Crystal record: Ni4GaGe3 (Im-3m)

Ni4GaGe3 was built from NiAl (Pm-3m) by replacing 75% of the Al by Ge in an ordered pattern, then replacing Al by Ga.

Method
We optimised the atoms and lattice with plane-wave r2SCAN in our DFT code, keeping the symmetry. For comparison we relaxed it with the hybrid HSE06 (our DFT code) and PBEsol (our DFT code).

Computing times, on virtual CPUs of a shared AMD EPYC server
Method | k-points | One run
r2SCAN (our DFT code) | 10×10×10 | 47 s on 1 CPU
PBEsol (our DFT code) | 10×10×10 | 27 s on 1 CPU
mBEEF (VASP) | 10×10×10 | not given
r2SCAN+rVV10 (our DFT code) | 10×10×10 | 74 s on 2 CPUs
HSE06 (our DFT code) | 8×8×8 | 35 s on 8 CPUs
PBEsol+DMFT (w2dynamics) | 14×14×14 | not given
One run is the wall time to compute the 8-atom cell from scratch, at fixed geometry with those k-points, plus any analysis of its bands, orbitals and charges, which differs between methods. DMFT's k-points and times are for primitive cells, which can have fewer atoms, and one run covers its bands and all the iterations of its loop.

The properties listed below are for a state with no moment on Ni. HSE06 tends to make a metal's bands too wide and its moments too large, so a GGA is often nearer to measurement. The density of states is a broadened average over interpolated bands, and can be 20% or more from the value at the Fermi level itself.

Structure
The crystal is cubic (Im-3m). Its primitive cell in extended XYZ format, in Å:
8
Lattice="2.9165 2.9165 2.9165 -2.9165 2.9165 -2.9165 -2.9165 2.9165 2.9165" pbc="T T T"
Ge 1.458 1.458 1.458
Ge -1.458 4.375 1.458
Ge -1.458 1.458 1.458
Ga -1.458 1.458 -1.458
Ni 0 0 0
Ni -2.917 2.917 0
Ni 0 2.917 2.917
Ni 0 2.917 0

Properties
Formation energy (eV/atom): r2SCAN gives −0.062, HSE06 gives −0.178, PBEsol gives −0.194
Volume per atom (Å³): r2SCAN gives 12.40, HSE06 gives 12.31, PBEsol gives 12.34
Bulk modulus (GPa): HSE06 gives 157, PBEsol gives 157
Density of states at E_F (states/eV per atom): r2SCAN gives 0.38, HSE06 gives 0.24, PBEsol gives 0.42
Shear modulus (GPa): HSE06 gives 20, PBEsol gives 25
Debye temperature from elasticity (K): HSE06 gives 220, PBEsol gives 246

It has no band gap in r2SCAN, and the states at the Fermi level are mainly Ni d and Ge p. It has none in HSE06 either. Dynamical mean-field theory (PBEsol+DMFT in w2dynamics; U = 8.5 eV and J = 0.93 eV on Ni d) describes the paramagnet at 600 K. Such results depend on U and J. The paramagnet is a Fermi liquid. It has a mass enhancement of 1.2 and no large unscreened d moment.

Stability
At 0 K, r2SCAN finds no imaginary vibration at the zone centre, though the machine-learned potential PET-OMat-S finds a vibration that is very soft or unstable.